Relaxed structures: ZrNiCuSi2

In ZrNiCuSi2, every Zr atom was replaced by Ti, Y or La. Each began in the structure of ZrNiCuSi2, and the atoms and the lattice relaxed within its symmetry.

ZrNiCuSi2 (I-4m2), relaxed in BLYP (VASP):
{"group": "I-4m2", "cell": {"a": 3.829, "c": 10.106}, "sites": [["Cu", "2c", 0, 0.5, 0.25], ["Ni", "2d", 0, 0.5, 0.75], ["Si", "4e", 0, 0, 0.3841], ["Zr", "2a", 0, 0, 0]]}

ZrNiCuSi2 (I-4m2), relaxed in LDA (CP2K):
{"group": "I-4m2", "cell": {"a": 3.69, "c": 9.789}, "sites": [["Cu", "2c", 0, 0.5, 0.25], ["Ni", "2d", 0, 0.5, 0.75], ["Si", "4e", 0, 0, 0.3836], ["Zr", "2a", 0, 0, 0]]}

TiNiCuSi2 (I-4m2), relaxed in PBEsol (our DFT code):
{"group": "I-4m2", "cell": {"a": 3.57, "c": 10.122}, "sites": [["Cu", "2c", 0, 0.5, 0.25], ["Ni", "2d", 0, 0.5, 0.75], ["Si", "4e", 0, 0, 0.3891], ["Ti", "2a", 0, 0, 0]]}

TiNiCuSi2 (I-4m2), relaxed in BLYP (VASP):
{"group": "I-4m2", "cell": {"a": 3.694, "c": 10.264}, "sites": [["Cu", "2c", 0, 0.5, 0.25], ["Ni", "2d", 0, 0.5, 0.75], ["Si", "4e", 0, 0, 0.3888], ["Ti", "2a", 0, 0, 0]]}

TiNiCuSi2 (I-4m2), relaxed in r2SCAN+rVV10 (our DFT code):
{"group": "I-4m2", "cell": {"a": 3.578, "c": 10.11}, "sites": [["Cu", "2c", 0, 0.5, 0.25], ["Ni", "2d", 0, 0.5, 0.75], ["Si", "4e", 0, 0, 0.3889], ["Ti", "2a", 0, 0, 0]]}

TiNiCuSi2 (I-4m2), relaxed in TM (VASP):
{"group": "I-4m2", "cell": {"a": 3.563, "c": 10.146}, "sites": [["Cu", "2c", 0, 0.5, 0.25], ["Ni", "2d", 0, 0.5, 0.75], ["Si", "4e", 0, 0, 0.3898], ["Ti", "2a", 0, 0, 0]]}

TiNiCuSi2 (I-4m2), relaxed in HSE06 (our DFT code):
{"group": "I-4m2", "cell": {"a": 3.575, "c": 10.166}, "sites": [["Cu", "2c", 0, 0.5, 0.25], ["Ni", "2d", 0, 0.5, 0.75], ["Si", "4e", 0, 0, 0.3897], ["Ti", "2a", 0, 0, 0]]}

TiNiCuSi2 (I-4m2), relaxed in LDA (CP2K):
{"group": "I-4m2", "cell": {"a": 3.542, "c": 10.012}, "sites": [["Cu", "2c", 0, 0.5, 0.25], ["Ni", "2d", 0, 0.5, 0.75], ["Si", "4e", 0, 0, 0.3892], ["Ti", "2a", 0, 0, 0]]}

YNiCuSi2 (I-4m2), relaxed in BLYP (VASP):
{"group": "I-4m2", "cell": {"a": 4.051, "c": 9.854}, "sites": [["Cu", "2c", 0, 0.5, 0.25], ["Ni", "2d", 0, 0.5, 0.75], ["Si", "4e", 0, 0, 0.3776], ["Y", "2a", 0, 0, 0]]}

YNiCuSi2 (I-4m2), relaxed in TM (VASP):
{"group": "I-4m2", "cell": {"a": 3.923, "c": 9.668}, "sites": [["Cu", "2c", 0, 0.5, 0.25], ["Ni", "2d", 0, 0.5, 0.75], ["Si", "4e", 0, 0, 0.3779], ["Y", "2a", 0, 0, 0]]}

YNiCuSi2 (I-4m2), relaxed in HSE06 (our DFT code):
{"group": "I-4m2", "cell": {"a": 3.963, "c": 9.669}, "sites": [["Cu", "2c", 0, 0.5, 0.25], ["Ni", "2d", 0, 0.5, 0.75], ["Si", "4e", 0, 0, 0.3773], ["Y", "2a", 0, 0, 0]]}

YNiCuSi2 (I-4m2), relaxed in LDA (CP2K):
{"group": "I-4m2", "cell": {"a": 3.893, "c": 9.537}, "sites": [["Cu", "2c", 0, 0.5, 0.25], ["Ni", "2d", 0, 0.5, 0.75], ["Si", "4e", 0, 0, 0.377], ["Y", "2a", 0, 0, 0]]}

LaNiCuSi2 (I-4m2), relaxed in BLYP (VASP):
{"group": "I-4m2", "cell": {"a": 4.232, "c": 9.91}, "sites": [["Cu", "2c", 0, 0.5, 0.25], ["La", "2a", 0, 0, 0], ["Ni", "2d", 0, 0.5, 0.75], ["Si", "4e", 0, 0, 0.3723]]}

LaNiCuSi2 (I-4m2), relaxed in r2SCAN+rVV10 (our DFT code):
{"group": "I-4m2", "cell": {"a": 4.122, "c": 9.686}, "sites": [["Cu", "2c", 0, 0.5, 0.25], ["La", "2a", 0, 0, 0], ["Ni", "2d", 0, 0.5, 0.75], ["Si", "4e", 0, 0, 0.3711]]}

LaNiCuSi2 (I-4m2), relaxed in TM (VASP):
{"group": "I-4m2", "cell": {"a": 4.1, "c": 9.635}, "sites": [["Cu", "2c", 0, 0.5, 0.25], ["La", "2a", 0, 0, 0], ["Ni", "2d", 0, 0.5, 0.75], ["Si", "4e", 0, 0, 0.3723]]}

LaNiCuSi2 (I-4m2), relaxed in HSE06 (our DFT code):
{"group": "I-4m2", "cell": {"a": 4.149, "c": 9.636}, "sites": [["Cu", "2c", 0, 0.5, 0.25], ["La", "2a", 0, 0, 0], ["Ni", "2d", 0, 0.5, 0.75], ["Si", "4e", 0, 0, 0.3716]]}

LaNiCuSi2 (I-4m2), relaxed in LDA (CP2K):
{"group": "I-4m2", "cell": {"a": 4.073, "c": 9.571}, "sites": [["Cu", "2c", 0, 0.5, 0.25], ["La", "2a", 0, 0, 0], ["Ni", "2d", 0, 0.5, 0.75], ["Si", "4e", 0, 0, 0.3708]]}

LaNiCuSi2 (I-4m2), held on the lattice of ZrNiCuSi2, relaxed in r2SCAN (our DFT code):
{"group": "I-4m2", "cell": {"a": 3.739, "c": 9.913}, "sites": [["Cu", "2c", 0, 0.5, 0.25], ["La", "2a", 0, 0, 0], ["Ni", "2d", 0, 0.5, 0.75], ["Si", "4e", 0, 0, 0.3769]]}

LaNiCuSi2 (I-4m2), held on the lattice of ZrNiCuSi2, relaxed in PBEsol (our DFT code):
{"group": "I-4m2", "cell": {"a": 3.717, "c": 9.902}, "sites": [["Cu", "2c", 0, 0.5, 0.25], ["La", "2a", 0, 0, 0], ["Ni", "2d", 0, 0.5, 0.75], ["Si", "4e", 0, 0, 0.3778]]}

LaNiCuSi2 (I-4m2), held on the lattice of ZrNiCuSi2, relaxed in BLYP (VASP):
{"group": "I-4m2", "cell": {"a": 3.829, "c": 10.106}, "sites": [["Cu", "2c", 0, 0.5, 0.25], ["La", "2a", 0, 0, 0], ["Ni", "2d", 0, 0.5, 0.75], ["Si", "4e", 0, 0, 0.3776]]}

LaNiCuSi2 (I-4m2), held on the lattice of ZrNiCuSi2, relaxed in r2SCAN+rVV10 (our DFT code):
{"group": "I-4m2", "cell": {"a": 3.729, "c": 9.896}, "sites": [["Cu", "2c", 0, 0.5, 0.25], ["La", "2a", 0, 0, 0], ["Ni", "2d", 0, 0.5, 0.75], ["Si", "4e", 0, 0, 0.377]]}

LaNiCuSi2 (I-4m2), held on the lattice of ZrNiCuSi2, relaxed in TM (VASP):
{"group": "I-4m2", "cell": {"a": 3.715, "c": 9.914}, "sites": [["Cu", "2c", 0, 0.5, 0.25], ["La", "2a", 0, 0, 0], ["Ni", "2d", 0, 0.5, 0.75], ["Si", "4e", 0, 0, 0.3786]]}

LaNiCuSi2 (I-4m2), held on the lattice of ZrNiCuSi2, relaxed in HSE06 (our DFT code):
{"group": "I-4m2", "cell": {"a": 3.74, "c": 9.911}, "sites": [["Cu", "2c", 0, 0.5, 0.25], ["La", "2a", 0, 0, 0], ["Ni", "2d", 0, 0.5, 0.75], ["Si", "4e", 0, 0, 0.3772]]}

LaNiCuSi2 (I-4m2), held on the lattice of ZrNiCuSi2, relaxed in LDA (CP2K):
{"group": "I-4m2", "cell": {"a": 3.69, "c": 9.789}, "sites": [["Cu", "2c", 0, 0.5, 0.25], ["La", "2a", 0, 0, 0], ["Ni", "2d", 0, 0.5, 0.75], ["Si", "4e", 0, 0, 0.3772]]}
